Crystal record: RhCuAl4 (P4/mmm)

RhCuAl4 was modelled from IrCuAl4 (P4/mmm; itself made from Al2Cu by substitution) by replacing Ir by Rh.

How was it computed?
We optimised the atoms and lattice with plane-wave PBEsol in GPAW, keeping the symmetry. For comparison we relaxed it with the machine-learned potential PET-OMAD-S.

Computing times, on virtual CPUs of a shared server
Method | k-points | One run
PBEsol (GPAW) | 9×9×8 | 1.9 min on 2 CPUs
PET-OMAD-S | n/a | under 1 s on 1 CPU
One run is the wall time to compute the 6-atom cell from scratch, at fixed geometry with those k-points, plus any analysis of its bands, orbitals and charges, which differs between methods.

A machine-learned potential finds that this structure, once disturbed, distorts and gains at least 42 meV per atom. The density of states is a broadened average over interpolated bands, and can be 20% or more from the value at the Fermi level itself.

Where are the atoms?
The crystal is tetragonal (P4/mmm). Its primitive cell in extended XYZ format, in Å:
6
Lattice="4.2399 0 0 0 4.2399 0 0 0 5.4789" pbc="T T T"
Al 2.12 0 1.37
Al 0 2.12 1.37
Al 2.12 0 4.109
Al 0 2.12 4.109
Cu 0 0 0
Rh 0 0 2.739

What does the calculation predict?
Method | Formation energy (eV/atom) | Volume per atom (Å³) | Bulk modulus (GPa) | Density of states at E_F (states/eV per atom)
PBEsol | −0.345 | 16.42 | n/a | 0.45
PET-OMAD-S | −0.368 | 16.22 | 111 | n/a

It has no band gap in PBEsol, and the states at the Fermi level are mainly Rh d and Al p.

What is known of its stability?
At 0 K, PET-OMAD-S finds it unstable, with imaginary vibration in a supercell of 48 atoms (down to 85i cm⁻¹).